Relaxed structures: CuGeAsS

Films of CuGeAsS with (11-20) faces were cut to different thicknesses. Each has the bulk's composition, and bare surfaces. Indices refer to the conventional cell of the ordered crystal (R3m). The in-plane lattice was held at the bulk's, and all atoms relaxed.

The (11-20) surface of CuGeAsS (R3m), 3.8 Å film, relaxed in r2SCAN:
8
Lattice="6.6511 0.0036 0 -2.224 6.2739 0 0 0 14.9121" pbc="T T F"
S 5.52 1.064 6.283
As 1.108 3.998 6.359
Ge 1.587 6.224 7.113
Cu -0.946 3.061 7.235
Cu -2.058 6.198 7.677
Ge 2.699 3.087 7.8
As 2.22 0.861 8.553
S 4.408 4.201 8.629

The (11-20) surface of CuGeAsS (R3m), 3.8 Å film, relaxed in PBEsol:
8
Lattice="6.6079 -0.0001 0 -2.213 6.2429 0 0 0 14.9121" pbc="T T F"
S 5.497 1.087 6.274
As 1.088 3.956 6.343
Ge 1.597 6.171 7.132
Cu -0.967 3.056 7.244
Cu -2.074 6.177 7.668
Ge 2.703 3.049 7.78
As 2.195 0.834 8.569
S 4.39 4.209 8.638

The (11-20) surface of CuGeAsS (R3m), 5.7 Å film, relaxed in r2SCAN:
12
Lattice="6.6511 0.0036 0 -2.224 6.2739 0 0 0 16.8241" pbc="T T F"
As 1.32 3.872 6.258
S 5.578 0.95 6.363
Ge 1.522 6.158 6.902
Cu -0.763 3.052 7.037
Cu 6.375 0.218 8.412
As 2.093 0.919 8.412
Ge 2.383 3.398 8.412
S 4.523 4.174 8.412
Cu -0.763 3.052 9.787
Ge 1.522 6.158 9.922
S 5.578 0.95 10.461
As 1.32 3.872 10.566

The (11-20) surface of CuGeAsS (R3m), 5.7 Å film, relaxed in PBEsol:
12
Lattice="6.6079 -0.0001 0 -2.213 6.2429 0 0 0 16.8241" pbc="T T F"
S 5.58 0.961 6.349
As 1.296 3.842 6.259
Ge 1.552 6.11 6.993
Cu -0.773 3.018 7.083
Cu 6.279 0.235 8.412
As 2.03 0.908 8.412
Ge 2.349 3.377 8.412
S 4.5 4.187 8.412
Cu -0.773 3.018 9.741
Ge 1.552 6.11 9.831
S 5.58 0.961 10.475
As 1.296 3.842 10.565

The (11-20) surface of CuGeAsS (R3m), 7.6 Å film, relaxed in r2SCAN:
16
Lattice="6.6511 0.0036 0 -2.224 6.2739 0 0 0 18.7362" pbc="T T F"
As 1.322 3.898 6.247
S 5.644 1.05 6.268
Ge 1.717 6.163 6.953
Cu -0.757 3.125 7.068
Cu 6.433 0.074 8.188
Ge 2.386 3.246 8.306
As 2.189 0.786 8.393
S 4.482 4.082 8.508
S 5.594 0.945 10.228
As 1.076 3.923 10.343
Ge 3.498 0.109 10.43
Cu 5.321 3.211 10.548
Cu -1.869 6.262 11.668
Ge 2.829 3.026 11.783
As 2.434 0.762 12.489
S 4.532 4.187 12.468

The (11-20) surface of CuGeAsS (R3m), 7.6 Å film, relaxed in PBEsol:
16
Lattice="6.6079 -0.0001 0 -2.213 6.2429 0 0 0 18.7362" pbc="T T F"
As 1.303 3.867 6.236
S 5.635 1.052 6.298
Ge 1.708 6.122 6.987
Cu -0.747 3.102 7.106
Cu 6.38 0.074 8.216
Ge 2.361 3.232 8.307
As 2.145 0.773 8.408
S 4.466 4.076 8.515
S 5.573 0.955 10.221
As 1.038 3.894 10.328
Ge 3.467 0.11 10.429
Cu 5.273 3.195 10.52
Cu -1.854 6.223 11.63
Ge 2.815 3 11.749
S 4.529 4.173 12.438
As 2.41 0.746 12.5

The (11-20) surface of CuGeAsS (R3m), 9.6 Å film, relaxed in r2SCAN:
20
Lattice="6.6511 0.0036 0 -2.224 6.2739 0 0 0 20.6482" pbc="T T F"
S 5.658 1.024 6.297
As 1.38 3.884 6.254
Ge 1.715 6.148 6.948
Cu -0.684 3.095 7.057
Cu 6.413 0.094 8.254
As 2.163 0.828 8.349
Ge 2.464 3.287 8.333
S 4.556 4.092 8.449
Ge 3.453 0.081 10.324
S 5.554 0.874 10.324
Cu 5.509 3.172 10.324
As 1.126 3.896 10.324
S 4.556 4.092 12.199
As 2.163 0.828 12.3
Ge 2.464 3.287 12.315
Cu 6.413 0.094 12.394
Cu -0.684 3.095 13.591
Ge 1.715 6.148 13.7
S 5.658 1.024 14.351
As 1.38 3.884 14.395

The (11-20) surface of CuGeAsS (R3m), 9.6 Å film, relaxed in PBEsol:
20
Lattice="6.6079 -0.0001 0 -2.213 6.2429 0 0 0 20.6482" pbc="T T F"
S 5.647 1.017 6.335
As 1.366 3.85 6.253
Ge 1.696 6.109 6.986
Cu -0.663 3.06 7.111
Cu 6.357 0.093 8.292
Ge 2.451 3.281 8.341
As 2.113 0.824 8.357
S 4.553 4.09 8.464
Ge 3.418 0.081 10.324
S 5.531 0.878 10.324
Cu 5.448 3.146 10.324
As 1.1 3.867 10.324
S 4.553 4.09 12.184
As 2.113 0.824 12.291
Ge 2.451 3.281 12.307
Cu 6.357 0.093 12.357
Cu -0.663 3.06 13.538
Ge 1.696 6.109 13.662
S 5.647 1.017 14.313
As 1.366 3.85 14.395
